Relaxed structures: LiMg

Hydrostatic pressure was applied to LiMg. The atoms and the lattice relaxed at each pressure.

LiMg (Pm-3m), relaxed in revPBE (VASP):
{"group": "Pm-3m", "cell": {"a": 3.47}, "sites": [["Li", "1a", 0, 0, 0], ["Mg", "1b", 0.5, 0.5, 0.5]]}

LiMg (Pm-3m), relaxed in r2SCAN (GPAW):
{"group": "Pm-3m", "cell": {"a": 3.438}, "sites": [["Li", "1a", 0, 0, 0], ["Mg", "1b", 0.5, 0.5, 0.5]]}

LiMg (Pm-3m), at 1.5 GPa, relaxed in PBE (Quantum ESPRESSO):
{"group": "Pm-3m", "cell": {"a": 3.373}, "sites": [["Li", "1a", 0, 0, 0], ["Mg", "1b", 0.5, 0.5, 0.5]]}

LiMg (Pm-3m), at 1.5 GPa, relaxed in revPBE (VASP):
{"group": "Pm-3m", "cell": {"a": 3.407}, "sites": [["Li", "1a", 0, 0, 0], ["Mg", "1b", 0.5, 0.5, 0.5]]}

LiMg (Pm-3m), at 1.5 GPa, relaxed in r2SCAN (GPAW):
{"group": "Pm-3m", "cell": {"a": 3.379}, "sites": [["Li", "1a", 0, 0, 0], ["Mg", "1b", 0.5, 0.5, 0.5]]}

LiMg (Pm-3m), at 3 GPa, relaxed in PBE (Quantum ESPRESSO):
{"group": "Pm-3m", "cell": {"a": 3.323}, "sites": [["Li", "1a", 0, 0, 0], ["Mg", "1b", 0.5, 0.5, 0.5]]}

LiMg (Pm-3m), at 3 GPa, relaxed in revPBE (VASP):
{"group": "Pm-3m", "cell": {"a": 3.355}, "sites": [["Li", "1a", 0, 0, 0], ["Mg", "1b", 0.5, 0.5, 0.5]]}

LiMg (Pm-3m), at 3 GPa, relaxed in r2SCAN (GPAW):
{"group": "Pm-3m", "cell": {"a": 3.329}, "sites": [["Li", "1a", 0, 0, 0], ["Mg", "1b", 0.5, 0.5, 0.5]]}

LiMg (Pm-3m), at 6 GPa, relaxed in PBE (Quantum ESPRESSO):
{"group": "Pm-3m", "cell": {"a": 3.244}, "sites": [["Li", "1a", 0, 0, 0], ["Mg", "1b", 0.5, 0.5, 0.5]]}

LiMg (Pm-3m), at 6 GPa, relaxed in revPBE (VASP):
{"group": "Pm-3m", "cell": {"a": 3.273}, "sites": [["Li", "1a", 0, 0, 0], ["Mg", "1b", 0.5, 0.5, 0.5]]}

LiMg (Pm-3m), at 6 GPa, relaxed in r2SCAN (GPAW):
{"group": "Pm-3m", "cell": {"a": 3.249}, "sites": [["Li", "1a", 0, 0, 0], ["Mg", "1b", 0.5, 0.5, 0.5]]}
